Na2LiNb3Rh3In3 (Imm2)

This crystal was modelled from LiNbRhAl (F-43m) by replacing Al by In, then replacing 66.7% of the Li by Na in an ordered pattern.

How was it computed?
Structure relaxed by HSE06 in our DFT code. Relaxed separately: r2SCAN (our DFT code) and r2SCAN+SOC (our DFT code).

Computing times, on virtual CPUs of a shared AMD EPYC server
Method | k-points | One run
HSE06 (our DFT code) | 4×4×4 | 2 min on 2 CPUs
r2SCAN (our DFT code) | 6×6×6 | 2.2 min on 1 CPU
TM (VASP) | 6×6×6 | not given
r2SCAN+SOC (our DFT code) | 6×6×6 | 2.5 min on 4 CPUs
One run is the wall time to compute the 12-atom cell from scratch, at fixed geometry with those k-points, plus any analysis of its bands, orbitals and charges, which differs between methods. Semilocal runs correct the energies, forces and stresses of HSE06 (our DFT code) for a coarse k-mesh, and a single run's time leaves them out.

The HSE06 k-mesh is coarse, which can put its gap about 0.05 eV off.

Where are the atoms?
{"space_group": "Imm2 (No. 44)", "abc_angstrom": [4.526, 13.574, 6.414], "angles": [90, 90, 90], "sites": [["Na", "4d", 0, 0.333, 0.9999], ["Li", "2a", 0, 0, 0.0012], ["In", "2b", 0.5, 0, 0.242], ["In", "4d", 0, 0.1627, 0.7545], ["Nb", "4d", 0, 0.1635, 0.2462], ["Nb", "2b", 0, 0.5, 0.2568], ["Rh", "4d", 0, 0.3339, 0.5016], ["Rh", "2a", 0, 0, 0.4955]]}

What is known of its stability?
At 0 K, PBEsol in our DFT code finds no imaginary vibration at the zone centre. Its HSE06 energy of mixing from LiNbRhIn and NaNbRhIn in the F-43m structure is +5 meV/atom.

What does the calculation predict?
Band gap (eV): HSE06 gives 1.09, r2SCAN gives 0.72, r2SCAN+SOC gives 0.70
Formation energy (eV/atom): HSE06 gives −0.229, r2SCAN gives −0.198, r2SCAN+SOC gives −0.201
Volume per atom (Å³): HSE06 gives 16.42, r2SCAN gives 16.61, r2SCAN+SOC gives 16.60
Bulk modulus (GPa): HSE06 gives 140, r2SCAN gives 136
Shear modulus (GPa): HSE06 gives 62, r2SCAN gives 60
Debye temperature from elasticity (K): HSE06 gives 358, r2SCAN gives 352

In HSE06 the gap is indirect. The machine-learned potential SevenNet-l3i5 disagrees on the shear modulus, giving 26 GPa.